Orthorhombic Nd2PtO4 from first principles

This crystal was built from Nd2NiO4 (I4/mmm) by replacing Ni by Co, then replacing Co by Pt.

We optimised the atoms and lattice with plane-wave PBEsol, keeping the symmetry. For comparison we relaxed it with the machine-learned potential PET-OMat-S.

Computing times, on virtual CPUs of a shared Intel Xeon (Granite Rapids) server
Method | k-points | One run
PBEsol | 6×6×6 | 1.8 min on 16 CPUs
r2SCAN | 6×6×6 | 3.5 min on 6 CPUs
HSE06 | 4×3×4 | 12 min on 6 CPUs
PET-OMat-S | n/a | under 1 s on 1 CPU
One run is the wall time to compute the 14-atom cell from scratch, at fixed geometry with those k-points, plus any analysis of its bands, orbitals and charges, which differs between methods.

A machine-learned potential finds that this structure, once disturbed, distorts and gains at least 392 meV per atom. The relaxed crystal lies within 0.1 Å of the higher symmetry I4/mmm. In a test of crystals so near a higher symmetry, about one in twenty had stopped over 1 meV per atom short of its minimum. PBEsol often misses the gap of magnetic compounds like this one. PBEsol: Without U the 4f levels lie too near the Fermi level. Bulk Nd2PtO4 was computed with one antiparallel order, which can lower its symmetry. At its relaxed geometry under PBEsol, the parallel order ends within 15 meV per magnetic atom, so the true order is left open.

The crystal is orthorhombic (Fmmm). Its 14-atom cell in extended XYZ format, in Å:
14
Lattice="3.8587 -3.8587 0 3.8956 3.8956 0 1.9293 -1.9293 6.606" pbc="T T T"
O 3.868 -1.92 0
O 5.816 0.027 0
O 1.929 -1.929 3.981
O 3.859 -3.859 2.625
O 3.886 1.957 0
O 1.939 0.01 0
O 5.806 -1.911 3.981
O 3.877 0.018 2.625
Pt 0 0 0
Pt 3.877 0.018 0
Nd 1.929 -1.929 1.882
Nd 3.859 -3.859 4.724
Nd 5.806 -1.911 1.882
Nd 3.877 0.018 4.724

Pt has 4 O at 1.94 Å.

Method | Formation energy (eV/atom) | Volume per atom (Å³)
PBEsol | −2.105 | 14.19
PET-OMat-S | n/a | 14.94

It has no band gap in PBEsol.

At 0 K, PET-OMat-S finds it unstable, with imaginary vibration at the zone centre (down to 306i cm⁻¹).